Relaxed structures: NbVSe2Te2

In NbVSe2Te2 at 3 GPa, every V atom was replaced by Sn, Hf, Ta or Re. Each began in the structure of NbVSe2Te2, and the atoms and the lattice relaxed at 3 GPa within its symmetry.

NbVSe2Te2 (P-6m2), at 3 GPa, spin-polarized, relaxed in PBE+D3(BJ) (VASP):
{"group": "P-6m2", "cell": {"a": 3.368, "c": 12.732}, "sites": [["Nb", "1d", "1/3", "2/3", 0.5], ["Se", "2h", "1/3", "2/3", 0.1215], ["Te", "2g", 0, 0, 0.3453], ["V", "1a", 0, 0, 0]]}

NbSnSe2Te2 (P-6m2), at 3 GPa, relaxed in PBE+D3(BJ) (VASP):
{"group": "P-6m2", "cell": {"a": 3.661, "c": 12.213}, "sites": [["Nb", "1d", "1/3", "2/3", 0.5], ["Se", "2h", "1/3", "2/3", 0.1436], ["Sn", "1a", 0, 0, 0], ["Te", "2g", 0, 0, 0.3531]]}

NbHfSe2Te2 (P-6m2), at 3 GPa, relaxed in PBE+D3(BJ) (VASP):
{"group": "P-6m2", "cell": {"a": 3.579, "c": 12.683}, "sites": [["Hf", "1a", 0, 0, 0], ["Nb", "1d", "1/3", "2/3", 0.5], ["Se", "2h", "1/3", "2/3", 0.132], ["Te", "2g", 0, 0, 0.3543]]}

NbTaSe2Te2 (P-6m2), at 3 GPa, relaxed in PBE+D3(BJ) (VASP):
{"group": "P-6m2", "cell": {"a": 3.438, "c": 12.9}, "sites": [["Nb", "1d", "1/3", "2/3", 0.5], ["Se", "2h", "1/3", "2/3", 0.1291], ["Ta", "1a", 0, 0, 0], ["Te", "2g", 0, 0, 0.3507]]}

NbReSe2Te2 (P-6m2), at 3 GPa, relaxed in PBE+D3(BJ) (VASP):
{"group": "P-6m2", "cell": {"a": 3.429, "c": 12.574}, "sites": [["Nb", "1d", "1/3", "2/3", 0.5], ["Re", "1a", 0, 0, 0], ["Se", "2h", "1/3", "2/3", 0.1244], ["Te", "2g", 0, 0, 0.3478]]}
